Relaxed structures: Mn2PAs

One point defect at a time was put into Mn2PAs: P-on-Mn antisite (site 2 of 2); As vacancy. The perfect cell has 32 atoms. Its lattice was held, and the atoms relaxed.

A neutral P-on-Mn antisite (site 2 of 2) in Mn2PAs (Pmn21), 32-atom cell, spin-polarized, relaxed in PBEsol:
32
Lattice="0 5.2903 5.8699 0 -5.2903 5.8699 6.4419 -5.2903 0" pbc="T T T"
As 4.821 -3.012 1.342
P 0 0.33 2.242
Mn 4.959 -6.538 2.989
Mn 1.483 -1.247 2.989
Mn 1.8 -4.006 3.602
Mn 4.744 -4.021 3.563
Mn 1.698 1.27 3.563
As 3.273 -2.267 4.242
As 0 -2.511 4.304
As 0 2.878 4.306
P 1.606 -5.61 5.146
P 4.784 -5.578 5.134
P 1.658 -0.288 5.134
P 4.836 -0.32 5.146
Mn 3.23 -4.06 5.83
Mn 3.212 1.231 5.83
Mn 0 -4.133 5.88
Mn 0 1.198 5.896
Mn 3.187 -6.577 6.472
Mn 3.255 -1.287 6.472
Mn 0 3.984 6.526
P 0 -0.912 6.854
As 1.621 -3.012 7.212
As 4.805 -2.962 7.251
As 1.637 2.328 7.251
P 3.215 -5.09 8.095
P 3.227 0.2 8.095
P 0 0.569 8.415
Mn 5.02 -6.529 8.717
Mn 1.422 -1.239 8.717
Mn 4.642 -4.006 9.472
As 3.169 -2.267 10.112

A neutral As vacancy in Mn2PAs (Pmn21), 32-atom cell, spin-polarized, relaxed in PBEsol:
31
Lattice="0 5.2903 5.8699 0 -5.2903 5.8699 6.4419 -5.2903 0" pbc="T T T"
As 4.856 -2.951 1.394
P 0 0.307 2.268
Mn 4.823 -6.532 2.944
Mn 1.619 -1.241 2.944
Mn 1.631 -3.996 3.581
Mn 4.822 -4.034 3.584
Mn 1.62 1.256 3.584
As 0 -2.328 4.314
As 3.277 -2.337 4.319
P 1.583 -5.63 5.156
P 4.826 -5.609 5.169
P 1.616 -0.319 5.169
P 4.858 -0.34 5.156
Mn 0 1.259 5.8
Mn 0 -4.056 5.869
Mn 3.19 -4.073 5.865
Mn 3.252 1.217 5.865
Mn 3.254 -6.559 6.545
Mn 0 -1.259 6.545
Mn 3.188 -1.269 6.545
Mn 0 4.042 6.519
As 4.826 -2.933 7.202
As 1.616 2.357 7.202
As 1.586 -2.951 7.264
P 3.222 -5.001 8.122
P 0 0.299 8.139
P 3.219 0.289 8.122
Mn 4.86 -6.504 8.834
Mn 1.582 -1.214 8.834
Mn 4.81 -3.996 9.451
As 3.165 -2.337 10.189
